Crystal record: Ca3Sr3As4P2 (P-62m)

Ca3Sr3As4P2 was derived from Ba3Sr3As4P2 (P-62m) by replacing Ba by Ca.

Method
r2SCAN: meta-GGA DFT (our DFT code), gave the structure
HSE06: hybrid DFT (VASP), at the r2SCAN geometry
PBEsol: plane-wave DFT (our DFT code), relaxed for itself
MACE-MPA-0: machine-learned potential, relaxed for itself

Computing times, on virtual CPUs of a shared AMD EPYC server
Method | k-points | One run
r2SCAN (our DFT code) | 5×5×5 | 96 s on 1 CPU
r2SCAN (VASP) | 5×5×5 | not given
PBEsol (our DFT code) | 5×5×5 | 57 s on 1 CPU
r2SCAN+SOC (our DFT code) | 5×5×5 | 2.6 min on 2 CPUs
TASK (VASP) | 5×5×5 | not given
HSE06 (VASP) | 3×3×3 | not given
HISS (our DFT code) | 5×5×5 | 2 min on 8 CPUs
MACE-MPA-0 | n/a | under 1 s on 1 CPU
One run is the wall time to compute the 12-atom cell from scratch, at fixed geometry with those k-points, plus any analysis of its bands, orbitals and charges, which differs between methods.

The formation energy's elemental references include orthorhombic P. The density of states is a broadened average over interpolated bands, and can be 20% or more from the value at the Fermi level itself.

Structure
data_Ca3Sr3As4P2
_symmetry_space_group_name_H-M 'P-62m'
_symmetry_Int_Tables_number 189
_cell_length_a 8.032
_cell_length_b 8.032
_cell_length_c 5.968
_cell_angle_alpha 90
_cell_angle_beta 90
_cell_angle_gamma 120
loop_
_atom_site_label
_atom_site_fract_x
_atom_site_fract_y
_atom_site_fract_z
P1 0 0 0.1872
As1 0.3333 0.6667 0.2781
Sr1 0 0.6944 0.5
Ca1 0 0.346 0

Properties
Property | Method and value
Band gap (eV) | r2SCAN gives 0.09, HSE06 gives 0.39, PBEsol gives 0.00
Formation energy (eV/atom) | r2SCAN gives −1.268, PBEsol gives −1.084, MACE-MPA-0 gives −1.075
Volume per atom (Å³) | r2SCAN gives 27.78, PBEsol gives 26.76, MACE-MPA-0 gives 27.94
Bulk modulus (GPa) | PBEsol gives 48, MACE-MPA-0 gives 45
Density of states within 0.4 eV of E_F (states/eV per atom) | PBEsol gives 0.10
Shear modulus (GPa) | PBEsol gives 29, MACE-MPA-0 gives 27
Debye temperature from elasticity (K) | PBEsol gives 302, MACE-MPA-0 gives 293

The hybrid HISS in our DFT code disagrees on the band gap, giving 0.80 eV.

Stability
At 0 K, MACE-MPA-0 finds no imaginary vibration in a supercell of 24 atoms.